Crystal record: In2B4NSb5 (P3m1)

This crystal was built from In2Ga4NAs5 (P3m1; itself made from GaAs by substitution) by replacing As by Sb, then replacing Ga by B.

We optimised the atoms and lattice with plane-wave PBEsol in VASP, keeping the symmetry. For comparison we relaxed it with the machine-learned potential PET-OMAD-S.

Computing times, on virtual CPUs of a shared server
Method | k-points | One run
PBEsol (VASP) | 10×10×2 | 2.9 min on 4 CPUs
PET-OMAD-S | n/a | under 1 s on 1 CPU
One run is the wall time to compute the 12-atom cell from scratch, at fixed geometry with those k-points, plus any analysis of its bands, orbitals and charges, which differs between methods.

An atom moved by 1.2 Å as the cell relaxed, so its bonds may not be those that it was built with. The cell's proportions changed by 47% as it relaxed. A machine-learned potential finds that this structure, once disturbed, distorts and gains at least 308 meV per atom. The density of states is a broadened average over interpolated bands, and can be 20% or more from the value at the Fermi level itself.

The crystal is trigonal (P3m1). Its primitive cell in extended XYZ format, in Å:
12
Lattice="3.3379 0 0 -1.6689 2.8907 0 0 0 24.5908" pbc="T T T"
N 0 1.927 10.892
B 0 1.927 9.399
B 1.669 0.964 11.442
B 0 1.927 24.263
B 1.669 0.964 21.071
Sb 0 1.927 1.903
Sb 1.669 0.964 8.156
Sb 1.669 0.964 13.73
Sb 0 1.927 19.981
Sb 1.669 0.964 23.278
In 1.669 0.964 5.013
In 0 1.927 16.811

At 0 K, PET-OMAD-S finds it unstable, with imaginary vibration at the zone centre (down to 266i cm⁻¹). In PBEsol it is unstable against its elements.

Property | Method and value
Formation energy (eV/atom) | PBEsol gives 0.505, PET-OMAD-S gives 0.487
Volume per atom (Å³) | PBEsol gives 19.77, PET-OMAD-S gives 19.81
Density of states within 0.4 eV of E_F (states/eV per atom) | PBEsol gives 0.28

It has no band gap in PBEsol, and the states at the Fermi level are mainly Sb p and B p.